Cubic KGa6 from first principles

KGa6 was built from KB6 (Pm-3m) by replacing B by Ga.

We optimised the atoms and lattice with plane-wave r2SCAN in our DFT code, keeping the symmetry. For comparison we relaxed it with the hybrid HSE06 (our DFT code), PBEsol (our DFT code) and the machine-learned potential PET-OMAD-S.

Computing times, on virtual CPUs of a shared AMD EPYC server
Method | k-points | One run
r2SCAN (our DFT code) | 7×7×7 | 31 s on 1 CPU
r2SCAN (VASP) | 7×7×7 | not given
PBEsol (our DFT code) | 7×7×7 | 17 s on 1 CPU
r2SCAN+D3(BJ) (GPAW) | 7×7×7 | not given
HSE06 (our DFT code) | 6×6×6 | 36 s on 6 CPUs
PET-OMAD-S | n/a | under 1 s on 1 CPU
One run is the wall time to compute the 7-atom cell from scratch, at fixed geometry with those k-points, plus any analysis of its bands, orbitals and charges, which differs between methods.

A machine-learned potential finds that this structure, once disturbed, distorts and gains at least 174 meV per atom. HSE06 tends to make a metal's bands too wide and its moments too large, so a GGA is often nearer to measurement. The density of states is a broadened average over interpolated bands, and can be 20% or more from the value at the Fermi level itself.

The crystal is cubic (Pm-3m). Its primitive cell in extended XYZ format, in Å:
7
Lattice="5.9918 0 0 0 5.9918 0 0 0 5.9918" pbc="T T T"
Ga 1.173 2.996 2.996
Ga 4.818 2.996 2.996
Ga 2.996 1.173 2.996
Ga 2.996 4.818 2.996
Ga 2.996 2.996 1.173
Ga 2.996 2.996 4.818
K 0 0 0

Property | r2SCAN | HSE06 | PBEsol | PET-OMAD-S
Formation energy (eV/atom) | 0.007 | 0.040 | 0.078 | 0.048
Volume per atom (Å³) | 30.73 | 31.47 | 30.76 | 30.52
Bulk modulus (GPa) | 35 | 34 | 33 | 37
Density of states at E_F (states/eV per atom) | 0.35 | 0.32 | 0.38 | n/a
Shear modulus (GPa) | 9 | n/a | n/a | 10
Highest phonon at Γ (cm⁻¹) | n/a | 352 | 350 | 354

It has no band gap in r2SCAN, and the states at the Fermi level are mainly Ga p. It has none in HSE06 either. With 9×9×9 k-points in place of 7×7×7, r2SCAN gives a density of states at E_F of 0.38 states/eV per atom.

At 0 K, PBEsol finds a vibration that is very soft or unstable.